Relaxed structures from a DFT study of As on Li's site in LiNbO3 (R3c)

They can include metastable forms and reference structures, such as a clean host or a free molecule. Learned potentials proposed many of the starting structures, and made any amorphous part.

A periodic cell (AsLi15Nb16O48, charge +4), relaxed in r2SCAN:
80
Lattice="-5.1376 -8.8986 0 -10.2753 0 0 -5.1376 -2.9662 -9.2559" pbc="T T T"
Li -12.782 -7.357 -9.251
Li -10.258 -3.043 -9.252
Li -7.786 -7.387 -9.249
As -5.134 -2.965 -9.06
Nb -17.823 -10.349 -8.591
Nb -12.942 -10.256 -8.588
Nb -15.466 -6.081 -8.585
Nb -10.273 -5.928 -8.524
O -9.446 -10.688 -7.836
O -14.798 -4.27 -7.838
O -6.569 -2.842 -7.835
O -12.156 -8.831 -7.665
O -9.267 -7.294 -7.672
O -11.963 -6.129 -7.677
O -6.827 -6.111 -7.673
O -9.598 -4.377 -7.671
O -11.84 -2.848 -7.668
O -14.492 -10.557 -7.636
O -17.302 -8.862 -7.634
O -14.441 -7.278 -7.633
Li -10.269 -8.897 -7.009
Li -12.838 -4.451 -7.012
Li -7.712 -4.449 -7.01
Li -15.411 -8.9 -6.801
Nb -12.831 -7.378 -6.201
Nb -7.74 -7.42 -6.202
Nb -10.254 -2.989 -6.202
Nb -5.138 -2.964 -6.108
O -16.069 -10.333 -5.367
O -8.742 -8.795 -5.367
O -13.844 -8.748 -5.368
O -16.33 -7.612 -5.361
O -13.523 -5.83 -5.361
O -8.567 -3.171 -5.357
O -11.005 -10.328 -5.337
O -11.166 -7.583 -5.311
O -8.396 -5.871 -5.317
O -6.095 -4.366 -5.327
O -11.263 -4.339 -5.318
O -13.719 -3.098 -5.331
Li -12.915 -10.374 -4.658
Li -17.939 -10.316 -4.658
Li -15.376 -5.998 -4.655
Li -10.273 -5.93 -4.686
Nb -15.408 -8.895 -3.927
Nb -10.325 -8.868 -3.92
Nb -7.701 -4.507 -3.922
Nb -12.79 -4.411 -3.923
O -6.825 -9.095 -3.078
O -14.735 -7.339 -3.072
O -9.264 -1.366 -3.073
O -11.959 -9.055 -2.986
O -9.599 -7.353 -3.011
O -11.843 -5.801 -3.009
O -6.732 -5.828 -2.974
O -9.378 -4.64 -3.009
O -4.221 -4.629 -3.01
O -12.133 -2.911 -2.981
O -7.028 -2.925 -3.013
O -4.156 -1.343 -3.011
Li -7.692 -7.46 -2.384
Li -12.883 -7.405 -2.387
Li -10.243 -2.934 -2.387
Li -5.133 -2.962 -2.285
Nb -10.276 -5.928 -1.688
Nb -5.048 -5.87 -1.671
Nb -7.702 -1.588 -1.672
Nb -2.66 -1.43 -1.668
O -13.806 -8.899 -0.669
O -8.375 -8.802 -0.739
O -5.936 -7.507 -0.668
O -11.28 -7.326 -0.743
O -13.716 -6.139 -0.729
O -8.572 -6.104 -0.733
O -10.978 -4.365 -0.738
O -5.791 -4.428 -0.712
O -8.738 -2.847 -0.736
O -3.551 -2.797 -0.717
O -6.081 -1.671 -0.708
O -11.082 -1.387 -0.667

A periodic cell (AsLi15Nb16O48, charge +2), relaxed in r2SCAN:
80
Lattice="-5.1376 -8.8986 0 -10.2753 0 0 -5.1376 -2.9662 -9.2559" pbc="T T T"
Li -7.757 -7.409 -9.221
Li -12.812 -7.347 -9.234
Li -10.244 -3.038 -9.232
As -10.313 -11.823 -9.136
Nb -17.818 -10.366 -8.583
Nb -12.951 -10.244 -8.59
Nb -15.461 -6.058 -8.567
Nb -10.271 -5.937 -8.518
O -9.405 -10.653 -7.813
O -14.792 -4.34 -7.766
O -6.613 -2.824 -7.826
O -9.276 -7.31 -7.655
O -11.965 -6.124 -7.66
O -9.588 -4.386 -7.655
O -14.528 -10.554 -7.636
O -17.276 -8.842 -7.639
O -12.163 -8.836 -7.634
O -14.429 -7.317 -7.637
O -6.825 -6.127 -7.64
O -11.838 -2.855 -7.633
Li -10.259 -8.916 -6.985
Li -12.856 -4.469 -6.99
Li -7.705 -4.446 -6.985
Li -15.414 -8.9 -6.818
Nb -12.84 -7.402 -6.196
Nb -7.718 -7.422 -6.202
Nb -10.262 -2.984 -6.193
Nb -5.124 -2.976 -6.141
O -10.974 -10.322 -5.39
O -8.711 -8.818 -5.376
O -13.55 -5.853 -5.362
O -6.12 -4.352 -5.366
O -13.711 -3.132 -5.364
O -8.562 -3.145 -5.365
O -16.077 -10.343 -5.326
O -13.839 -8.764 -5.33
O -16.323 -7.614 -5.321
O -11.161 -7.584 -5.326
O -8.395 -5.876 -5.331
O -11.259 -4.354 -5.326
Li -10.26 -5.942 -4.663
Li -17.954 -10.366 -4.624
Li -12.854 -10.372 -4.629
Li -15.411 -5.964 -4.63
Nb -15.407 -8.903 -3.882
Nb -10.271 -8.886 -3.934
Nb -12.813 -4.454 -3.925
Nb -7.709 -4.465 -3.921
O -11.932 -9.099 -3.066
O -6.998 -2.919 -3.051
O -4.159 -1.386 -3.057
O -6.81 -9.103 -3.011
O -14.738 -7.364 -3
O -9.565 -7.363 -3.029
O -11.86 -5.84 -3.018
O -6.715 -5.802 -3.035
O -9.392 -4.616 -3.03
O -4.246 -4.617 -3.05
O -12.17 -2.929 -3.04
O -9.275 -1.362 -3.004
Li -12.862 -7.474 -2.325
Li -7.655 -7.429 -2.329
Li -5.139 -2.963 -2.297
Li -10.289 -2.924 -2.302
Nb -10.278 -5.929 -1.681
Nb -5.084 -5.845 -1.638
Nb -7.656 -1.544 -1.633
Nb -2.663 -1.495 -1.63
O -13.352 -8.82 -0.754
O -8.38 -8.837 -0.715
O -11.197 -7.3 -0.699
O -6.165 -7.206 -0.711
O -13.736 -6.119 -0.707
O -8.598 -6.066 -0.719
O -10.969 -4.436 -0.705
O -5.832 -4.379 -0.712
O -3.594 -2.874 -0.722
O -8.713 -2.82 -0.704
O -11.258 -1.785 -0.716
O -6.002 -1.69 -0.717

A periodic cell (AsLi15Nb16O48, charge +3, atomic moments summing to 0.9 μB), relaxed in r2SCAN:
80
Lattice="-5.1376 -8.8986 0 -10.2753 0 0 -5.1376 -2.9662 -9.2559" pbc="T T T"
Li -12.799 -7.359 -9.241
Li -7.769 -7.405 -9.231
Li -10.246 -3.037 -9.237
As -5.139 -2.959 -9.106
Nb -17.818 -10.356 -8.583
Nb -12.938 -10.26 -8.586
Nb -15.462 -6.077 -8.576
Nb -10.271 -5.937 -8.517
O -9.419 -10.668 -7.809
O -14.787 -4.306 -7.804
O -6.596 -2.839 -7.813
O -9.269 -7.304 -7.66
O -11.962 -6.129 -7.665
O -6.824 -6.117 -7.659
O -9.593 -4.384 -7.659
O -11.84 -2.855 -7.652
O -14.51 -10.561 -7.638
O -17.286 -8.851 -7.636
O -12.157 -8.837 -7.65
O -14.432 -7.301 -7.633
Li -10.264 -8.911 -6.989
Li -12.845 -4.46 -6.998
Li -7.709 -4.451 -6.987
Li -15.41 -8.903 -6.816
Nb -12.834 -7.395 -6.196
Nb -7.726 -7.425 -6.199
Nb -10.256 -2.987 -6.197
Nb -5.132 -2.969 -6.113
O -10.988 -10.324 -5.356
O -8.726 -8.806 -5.367
O -13.533 -5.845 -5.359
O -8.565 -3.161 -5.357
O -16.075 -10.34 -5.347
O -13.839 -8.762 -5.349
O -16.322 -7.612 -5.343
O -11.16 -7.587 -5.315
O -8.393 -5.873 -5.324
O -6.107 -4.362 -5.34
O -11.26 -4.349 -5.319
O -13.713 -3.12 -5.344
Li -10.264 -5.938 -4.685
Li -12.878 -10.371 -4.631
Li -17.947 -10.349 -4.632
Li -15.396 -5.981 -4.632
Nb -15.407 -8.902 -3.907
Nb -10.296 -8.878 -3.919
Nb -7.706 -4.487 -3.917
Nb -12.799 -4.437 -3.92
O -11.945 -9.08 -3.017
O -6.816 -9.101 -3.046
O -14.737 -7.354 -3.037
O -9.58 -7.36 -3.016
O -11.852 -5.823 -3.008
O -6.724 -5.816 -3.001
O -9.385 -4.634 -3.015
O -4.233 -4.628 -3.029
O -12.15 -2.922 -3.005
O -7.014 -2.922 -3.03
O -9.269 -1.365 -3.038
O -4.153 -1.366 -3.031
Li -12.886 -7.456 -2.335
Li -7.662 -7.447 -2.346
Li -5.134 -2.963 -2.287
Li -10.268 -2.918 -2.328
Nb -10.276 -5.933 -1.68
Nb -5.063 -5.861 -1.653
Nb -7.679 -1.574 -1.649
Nb -2.658 -1.461 -1.647
O -13.609 -8.866 -0.707
O -8.38 -8.827 -0.723
O -6.051 -7.368 -0.698
O -11.251 -7.322 -0.727
O -13.726 -6.13 -0.714
O -8.585 -6.096 -0.725
O -10.972 -4.394 -0.724
O -5.81 -4.408 -0.709
O -8.717 -2.844 -0.718
O -3.564 -2.835 -0.717
O -6.043 -1.677 -0.71
O -11.148 -1.57 -0.7

A periodic cell (AsLi37Nb38O114, charge +4), relaxed in r2SCAN:
190
Lattice="7.7065 10.3818 4.6279 12.8441 -1.4831 -4.6279 -5.1376 11.8649 -4.6279" pbc="T T T"
As 7.705 10.381 -9.103
O 8.319 9.075 -7.89
O 6.267 10.502 -7.89
O 8.529 11.567 -7.89
Li 5.133 8.901 -6.992
Li 10.273 8.894 -6.992
Li 7.71 13.349 -6.992
Nb 10.303 5.942 -6.24
Nb 2.562 10.351 -6.24
Nb 7.705 10.381 -6.165
Nb 10.251 14.851 -6.24
O 12.162 2.964 -5.365
O 9.271 4.585 -5.38
O 6.805 5.74 -5.383
O 11.955 5.74 -5.363
O 4.451 7.476 -5.389
O 9.582 7.498 -5.416
O 1.56 9.022 -5.363
O 6.723 8.992 -5.412
O 11.849 9.015 -5.389
O -0.947 10.231 -5.364
O 4.269 10.198 -5.416
O 9.399 10.226 -5.413
O 1.902 11.924 -5.381
O 6.993 11.926 -5.413
O 12.175 11.922 -5.384
O 9.264 13.449 -5.417
O 4.136 13.482 -5.384
O 11.942 14.636 -5.38
O 6.816 14.653 -5.389
O 9.601 16.383 -5.363
O 11.9 17.95 -5.364
Li 10.281 3.015 -4.666
Li 0.037 11.834 -4.665
Li 12.797 16.296 -4.665
Li 2.56 7.415 -4.634
Li 7.709 7.399 -4.638
Li 12.847 7.409 -4.634
Li 5.12 11.87 -4.638
Li 10.286 11.876 -4.638
Li 7.708 16.321 -4.634
Nb 10.159 0.121 -4.028
Nb 7.733 4.452 -3.95
Nb 2.556 13.321 -3.95
Nb -2.407 13.386 -4.027
Nb 12.824 13.37 -3.95
Nb 15.363 17.635 -4.027
Nb 12.856 4.443 -3.925
Nb -0.013 8.889 -3.925
Nb 5.113 8.891 -3.937
Nb 10.29 8.881 -3.937
Nb 7.711 13.371 -3.937
Nb 10.271 17.811 -3.925
O 5.809 1.534 -3.065
O 10.979 1.53 -3.08
O 3.554 3.092 -3.075
O 8.704 3.074 -3.083
O 13.86 3.067 -3.076
O 6.023 4.26 -3.057
O 11.167 4.256 -3.076
O 3.244 5.99 -3.063
O 8.39 5.983 -3.069
O 13.527 5.974 -3.051
O 0.977 7.543 -3.051
O 6.13 7.541 -3.082
O 11.278 7.529 -3.064
O -1.708 8.709 -3.076
O 3.448 8.714 -3.064
O 8.6 8.715 -3.089
O 13.738 8.714 -3.063
O 0.669 10.446 -3.076
O 5.814 10.439 -3.089
O 10.952 10.438 -3.082
O 16.093 10.431 -3.075
O -1.597 11.973 -3.08
O 3.554 11.988 -3.07
O 8.701 11.991 -3.089
O 13.847 11.986 -3.057
O 0.877 13.17 -3.083
O 6.032 13.165 -3.082
O 11.171 13.174 -3.069
O 16.314 13.163 -3.064
O 3.245 14.898 -3.057
O 8.389 14.901 -3.064
O 13.534 14.9 -3.082
O 0.991 16.446 -3.065
O 6.132 16.44 -3.063
O 11.279 16.443 -3.076
O 3.467 17.621 -3.075
O 8.61 17.627 -3.051
O 13.734 17.642 -3.079
O 10.963 19.369 -3.075
O 8.622 -0.16 -3.046
O -1.883 14.858 -3.046
O 16.376 16.447 -3.046
Li 7.685 1.497 -2.301
Li 10.281 5.933 -2.342
Li 15.396 5.921 -2.33
Li -0.003 5.951 -2.331
Li 5.142 5.955 -2.326
Li 2.565 10.375 -2.342
Li 7.705 10.381 -2.349
Li 12.819 10.375 -2.326
Li 0.021 14.842 -2.301
Li 5.154 14.813 -2.326
Li 10.27 14.836 -2.342
Li 15.41 14.806 -2.301
Li 7.723 19.272 -2.331
Nb 0.076 3.033 -1.716
Nb 5.165 3.024 -1.675
Nb 17.883 7.448 -1.716
Nb 15.346 11.86 -1.675
Nb 2.604 16.259 -1.675
Nb 5.155 20.661 -1.716
Nb 10.285 2.958 -1.633
Nb 2.565 7.408 -1.615
Nb 7.703 7.422 -1.636
Nb 12.85 7.416 -1.615
Nb -0.013 11.859 -1.633
Nb 5.144 11.862 -1.637
Nb 10.269 11.859 -1.637
Nb 7.7 16.319 -1.615
Nb 12.844 16.326 -1.633
O 4.098 1.549 -0.803
O 1.685 2.772 -0.764
O 6.788 2.781 -0.75
O 9.587 4.505 -0.751
O 1.554 6.044 -0.76
O 6.695 6.065 -0.755
O 9.38 7.229 -0.758
O 14.537 7.224 -0.759
O 7.02 8.962 -0.775
O 17.306 8.974 -0.765
O 4.138 10.508 -0.758
O 9.277 10.498 -0.775
O 1.675 11.69 -0.751
O 6.819 11.685 -0.775
O 11.948 11.665 -0.755
O 17.157 11.675 -0.802
O 4.473 13.414 -0.755
O 9.598 13.408 -0.758
O 14.746 13.388 -0.751
O 11.853 14.95 -0.75
O 1.581 14.976 -0.75
O 1.86 17.921 -0.802
O 7.024 17.877 -0.759
O 4.124 19.4 -0.765
O 4.445 4.487 -0.732
O 11.855 6.054 -0.744
O 4.235 7.236 -0.731
O 12.164 8.95 -0.731
O 1.883 8.951 -0.744
O 14.44 10.505 -0.732
O 6.716 14.959 -0.73
O 9.377 16.14 -0.744
O 4.23 16.153 -0.732
Li 5.148 8.916 -0.066
Li 10.254 8.9 -0.067
Li 7.715 13.33 -0.067
Li 2.559 4.485 -0.008
Li 7.683 4.458 -0.035
Li 15.385 8.873 -0.008
Li 12.847 13.325 -0.035
Li 2.585 13.363 -0.035
Li 5.172 17.787 -0.008
Nb 10.261 5.884 0.644
Nb 2.532 10.416 0.644
Nb 10.321 14.843 0.644
Nb 5.146 5.95 0.702
Nb 7.705 10.381 0.661
Nb 12.821 10.381 0.701
Nb 5.146 14.812 0.702
O 8.694 9.007 1.523
O 6.021 10.213 1.523
O 8.401 11.924 1.523
O 3.466 5.74 1.575
O 5.846 7.485 1.602
O 10.948 7.471 1.577
O 3.563 9.028 1.577
O 13.844 9.032 1.575
O 11.143 10.22 1.602
O 6.126 13.439 1.602
O 8.603 14.645 1.577
O 5.805 16.373 1.575
Li 7.734 7.404 2.189
Li 5.112 11.845 2.189
Li 10.27 11.895 2.187
O 6.904 8.997 3.91
O 9.305 10.379 3.911
O 6.907 11.768 3.91

A periodic cell (AsLi37Nb38O114, charge +2), relaxed in r2SCAN:
190
Lattice="7.7065 10.3818 4.6279 12.8441 -1.4831 -4.6279 -5.1376 11.8649 -4.6279" pbc="T T T"
As 7.668 10.445 -9.12
O 6.234 10.543 -7.86
O 8.57 11.596 -7.863
O 8.312 9.016 -7.808
Li 5.137 8.905 -6.979
Li 10.265 8.894 -6.98
Li 7.71 13.341 -6.98
Nb 10.294 5.951 -6.241
Nb 2.573 10.354 -6.234
Nb 7.717 10.372 -6.177
Nb 10.25 14.838 -6.24
O 12.163 3.075 -5.381
O 9.279 4.591 -5.364
O 6.81 5.757 -5.369
O 11.953 5.78 -5.354
O 4.451 7.469 -5.359
O 9.579 7.506 -5.401
O 6.723 9.002 -5.398
O 11.859 9.017 -5.36
O -0.84 10.171 -5.384
O 4.284 10.2 -5.407
O 9.402 10.228 -5.397
O 1.909 11.914 -5.361
O 7.007 11.923 -5.411
O 12.164 11.916 -5.37
O 9.266 13.438 -5.405
O 4.152 13.472 -5.369
O 11.939 14.642 -5.363
O 6.815 14.659 -5.363
O 9.567 16.356 -5.35
O 11.794 17.89 -5.383
O 1.601 9.001 -5.35
Li 10.288 3.039 -4.647
Li 2.566 7.398 -4.616
Li 7.708 7.409 -4.618
Li 12.86 7.42 -4.618
Li 0.059 11.821 -4.646
Li 5.136 11.868 -4.626
Li 10.287 11.871 -4.618
Li 7.694 16.323 -4.615
Li 12.794 16.299 -4.646
Nb 10.146 0.161 -4.012
Nb -2.38 13.367 -4.011
Nb 15.354 17.663 -3.985
Nb 7.738 4.463 -3.94
Nb 12.844 4.455 -3.919
Nb 0.002 8.896 -3.921
Nb 5.12 8.902 -3.923
Nb 10.286 8.88 -3.922
Nb 2.572 13.323 -3.933
Nb 7.718 13.357 -3.928
Nb 12.818 13.371 -3.946
Nb 10.272 17.792 -3.918
O 5.828 1.548 -3.063
O 8.7 3.091 -3.059
O 13.836 3.078 -3.057
O 6.028 4.288 -3.063
O 11.165 4.277 -3.052
O 3.253 5.992 -3.06
O 8.397 5.996 -3.057
O 13.532 5.995 -3.051
O 0.997 7.533 -3.052
O 11.263 7.526 -3.051
O 6.138 7.552 -3.065
O -1.685 8.726 -3.057
O 3.458 8.731 -3.052
O 8.598 8.727 -3.065
O 13.737 8.719 -3.059
O 0.69 10.439 -3.051
O 5.83 10.439 -3.066
O 10.948 10.435 -3.063
O 3.567 11.978 -3.057
O 8.7 11.979 -3.066
O 13.83 11.974 -3.062
O 0.899 13.165 -3.058
O 6.041 13.156 -3.067
O 11.163 13.17 -3.061
O 16.304 13.17 -3.065
O 3.268 14.886 -3.057
O 8.399 14.883 -3.053
O 13.525 14.884 -3.055
O 0.997 16.433 -3.061
O 6.133 16.434 -3.057
O 10.968 19.343 -3.059
O 8.594 -0.16 -3.034
O 10.962 1.56 -3.047
O 3.553 3.08 -3.046
O 16.113 10.432 -3.049
O -1.566 11.972 -3.044
O -1.873 14.885 -3.04
O 11.265 16.428 -3.048
O 16.399 16.427 -3.04
O 3.463 17.633 -3.045
O 8.594 17.618 -3.049
O 13.717 17.612 -3.041
Li 7.693 1.496 -2.286
Li 10.276 5.938 -2.304
Li 15.388 5.912 -2.319
Li -0.002 5.97 -2.322
Li 5.141 5.968 -2.319
Li 2.576 10.38 -2.309
Li 7.709 10.382 -2.301
Li 12.816 10.364 -2.322
Li 0.018 14.837 -2.299
Li 5.164 14.814 -2.319
Li 10.27 14.825 -2.311
Li 15.416 14.82 -2.302
Li 7.733 19.269 -2.321
Nb 5.196 3.03 -1.662
Nb 0.053 3.065 -1.666
Nb 17.887 7.401 -1.655
Nb 15.33 11.879 -1.674
Nb 5.194 20.7 -1.654
Nb 10.28 2.975 -1.601
Nb 2.563 7.415 -1.607
Nb 7.706 7.429 -1.609
Nb 12.85 7.409 -1.606
Nb 0.009 11.857 -1.602
Nb 5.153 11.86 -1.611
Nb 10.27 11.853 -1.61
Nb 2.595 16.256 -1.649
Nb 7.71 16.318 -1.607
Nb 12.84 16.316 -1.604
O 2.078 0.076 -0.783
O 6.833 2.798 -0.751
O 11.958 11.679 -0.754
O 14.726 13.409 -0.751
O 1.573 20.436 -0.754
O 4.215 1.618 -0.723
O 1.674 2.792 -0.735
O 4.448 4.508 -0.749
O 9.583 4.519 -0.733
O 1.572 6.057 -0.734
O 6.709 6.06 -0.75
O 11.848 6.051 -0.743
O 4.244 7.232 -0.748
O 9.382 7.245 -0.737
O 14.519 7.232 -0.731
O 1.885 8.963 -0.747
O 7.024 8.962 -0.729
O 12.173 8.959 -0.748
O 17.312 8.957 -0.728
O 4.155 10.5 -0.739
O 9.283 10.5 -0.728
O 14.438 10.494 -0.747
O 19.519 10.625 -0.734
O 1.694 11.691 -0.735
O 6.822 11.684 -0.731
O 17.073 11.731 -0.746
O 4.468 13.408 -0.749
O 9.591 13.398 -0.738
O 1.578 14.941 -0.75
O 11.85 14.935 -0.733
O 6.714 14.952 -0.742
O 4.252 16.144 -0.745
O 9.389 16.131 -0.746
O 1.876 17.81 -0.723
O 7.028 17.852 -0.729
O 4.143 19.425 -0.723
Li 2.563 4.476 0.008
Li 7.699 4.464 -0.006
Li 5.139 8.892 -0.025
Li 10.286 8.904 -0.024
Li 15.4 8.871 0.005
Li 7.704 13.347 -0.031
Li 12.845 13.331 -0.015
Li 2.59 13.354 -0.022
Li 5.157 17.798 0.004
Nb 5.132 5.927 0.698
Nb 10.267 5.915 0.692
Nb 2.557 10.399 0.688
Nb 7.705 10.38 0.722
Nb 12.858 10.379 0.695
Nb 5.142 14.838 0.698
Nb 10.309 14.831 0.682
O 11.184 10.189 1.548
O 3.451 5.737 1.576
O 5.803 7.473 1.557
O 10.985 7.47 1.561
O 3.541 8.998 1.556
O 8.703 9.028 1.605
O 13.861 9.02 1.578
O 6.036 10.198 1.605
O 8.383 11.922 1.602
O 6.137 13.48 1.57
O 8.594 14.679 1.558
O 5.816 16.387 1.579
Li 7.681 7.427 2.284
Li 10.285 11.831 2.265
Li 5.16 11.877 2.267

A periodic cell (AsLi37Nb38O114, charge +3, atomic moments summing to 0.9 μB), relaxed in r2SCAN:
190
Lattice="7.7065 10.3818 4.6279 12.8441 -1.4831 -4.6279 -5.1376 11.8649 -4.6279" pbc="T T T"
As 7.701 10.389 -9.116
O 8.328 9.042 -7.86
O 6.238 10.513 -7.866
O 8.554 11.59 -7.864
Li 5.133 8.902 -6.986
Li 10.271 8.892 -6.989
Li 7.713 13.347 -6.987
Nb 10.298 5.941 -6.243
Nb 2.565 10.355 -6.242
Nb 7.708 10.379 -6.172
Nb 10.255 14.845 -6.242
O 12.16 3.011 -5.37
O 9.275 4.584 -5.374
O 6.807 5.745 -5.378
O 11.955 5.754 -5.362
O 4.451 7.473 -5.38
O 9.583 7.497 -5.41
O 1.575 9.015 -5.361
O 6.724 8.995 -5.408
O 11.853 9.016 -5.378
O -0.902 10.209 -5.37
O 4.27 10.199 -5.411
O 9.399 10.224 -5.408
O 1.902 11.921 -5.375
O 6.998 11.925 -5.41
O 12.172 11.921 -5.379
O 9.267 13.447 -5.41
O 4.14 13.478 -5.379
O 11.943 14.639 -5.374
O 6.815 14.655 -5.379
O 9.589 16.373 -5.361
O 11.86 17.923 -5.37
Li 10.282 3.021 -4.656
Li 0.045 11.831 -4.656
Li 12.795 16.293 -4.656
Li 2.563 7.408 -4.629
Li 7.709 7.401 -4.632
Li 12.852 7.413 -4.629
Li 5.124 11.868 -4.633
Li 10.286 11.873 -4.632
Li 7.703 16.321 -4.629
Nb 10.161 0.131 -4.018
Nb -2.4 13.378 -4.017
Nb 15.356 17.639 -4.015
Nb 12.852 4.448 -3.924
Nb 7.733 4.454 -3.947
Nb -0.005 8.89 -3.924
Nb 5.117 8.895 -3.933
Nb 10.287 8.881 -3.933
Nb 2.561 13.322 -3.946
Nb 7.714 13.365 -3.934
Nb 12.825 13.367 -3.947
Nb 10.271 17.802 -3.924
O 5.818 1.54 -3.067
O 10.971 1.541 -3.067
O 3.552 3.084 -3.063
O 8.702 3.08 -3.072
O 13.851 3.074 -3.069
O 6.024 4.267 -3.06
O 11.167 4.264 -3.065
O 3.249 5.989 -3.063
O 8.392 5.986 -3.065
O 13.529 5.984 -3.053
O 0.987 7.537 -3.053
O 6.133 7.543 -3.076
O 11.271 7.527 -3.061
O -1.695 8.713 -3.069
O 3.452 8.72 -3.061
O 8.6 8.718 -3.08
O 13.738 8.717 -3.062
O 0.679 10.442 -3.065
O 5.82 10.438 -3.08
O 10.951 10.437 -3.076
O 16.103 10.431 -3.064
O -1.581 11.973 -3.066
O 3.558 11.985 -3.066
O 8.7 11.986 -3.08
O 13.842 11.981 -3.06
O 0.886 13.168 -3.072
O 6.035 13.162 -3.077
O 11.169 13.172 -3.066
O 16.308 13.166 -3.067
O 3.252 14.895 -3.06
O 8.394 14.894 -3.061
O 13.531 14.893 -3.072
O 0.994 16.438 -3.066
O 6.131 16.437 -3.063
O 11.273 16.437 -3.065
O 3.464 17.628 -3.064
O 8.602 17.622 -3.053
O 13.728 17.628 -3.067
O 10.962 19.356 -3.069
O 8.606 -0.161 -3.047
O -1.875 14.873 -3.047
O 16.387 16.434 -3.047
Li 7.688 1.495 -2.298
Li 10.279 5.934 -2.328
Li 15.393 5.918 -2.329
Li -0.002 5.957 -2.329
Li 5.142 5.956 -2.325
Li 2.57 10.377 -2.328
Li 7.707 10.381 -2.332
Li 12.82 10.372 -2.325
Li 0.02 14.84 -2.3
Li 5.157 14.814 -2.325
Li 10.27 14.831 -2.329
Li 15.412 14.809 -2.3
Li 7.727 19.269 -2.329
Nb 0.061 3.042 -1.69
Nb 5.171 3.02 -1.669
Nb 17.888 7.428 -1.686
Nb 15.348 11.866 -1.671
Nb 2.599 16.259 -1.668
Nb 5.173 20.677 -1.686
Nb 10.281 2.966 -1.62
Nb 2.566 7.409 -1.613
Nb 7.704 7.423 -1.627
Nb 12.85 7.414 -1.613
Nb -0.002 11.858 -1.62
Nb 5.146 11.861 -1.627
Nb 10.27 11.857 -1.627
Nb 7.704 16.317 -1.613
Nb 12.841 16.318 -1.621
O 4.138 1.569 -0.78
O 1.681 2.783 -0.753
O 6.802 2.785 -0.75
O 6.701 6.06 -0.755
O 9.381 7.235 -0.752
O 7.021 8.961 -0.758
O 17.3 8.964 -0.753
O 4.144 10.504 -0.752
O 9.28 10.498 -0.758
O 6.819 11.685 -0.758
O 11.952 11.672 -0.755
O 17.124 11.697 -0.782
O 4.467 13.412 -0.755
O 9.595 13.404 -0.752
O 14.739 13.395 -0.751
O 1.58 14.964 -0.75
O 1.861 17.88 -0.78
O 4.137 19.401 -0.752
O 1.803 0.028 -0.745
O 4.446 4.492 -0.74
O 9.585 4.51 -0.745
O 1.563 6.049 -0.75
O 11.852 6.052 -0.746
O 4.241 7.233 -0.74
O 14.529 7.227 -0.749
O 1.885 8.955 -0.747
O 12.166 8.954 -0.74
O 19.633 10.439 -0.741
O 14.438 10.502 -0.74
O 1.684 11.69 -0.745
O 11.852 14.942 -0.744
O 6.712 14.956 -0.739
O 9.382 16.136 -0.747
O 4.237 16.15 -0.74
O 7.027 17.867 -0.749
O 1.689 20.677 -0.742
Li 2.561 4.48 -0.003
Li 7.689 4.458 -0.026
Li 5.144 8.906 -0.047
Li 10.266 8.9 -0.047
Li 15.389 8.874 -0.003
Li 7.71 13.338 -0.05
Li 12.847 13.327 -0.027
Li 2.586 13.358 -0.028
Li 5.168 17.789 -0.004
Nb 5.142 5.939 0.698
Nb 10.263 5.9 0.666
Nb 2.546 10.406 0.666
Nb 7.705 10.38 0.684
Nb 12.836 10.381 0.697
Nb 5.142 14.822 0.698
Nb 10.31 14.835 0.664
O 3.461 5.741 1.574
O 5.828 7.476 1.584
O 10.965 7.471 1.564
O 3.556 9.013 1.563
O 8.699 9.018 1.557
O 13.848 9.025 1.574
O 6.028 10.204 1.556
O 11.162 10.207 1.583
O 8.391 11.922 1.556
O 6.129 13.46 1.585
O 8.596 14.659 1.563
O 5.81 16.377 1.574
Li 7.71 7.423 2.238
Li 5.141 11.857 2.231
Li 10.267 11.86 2.236
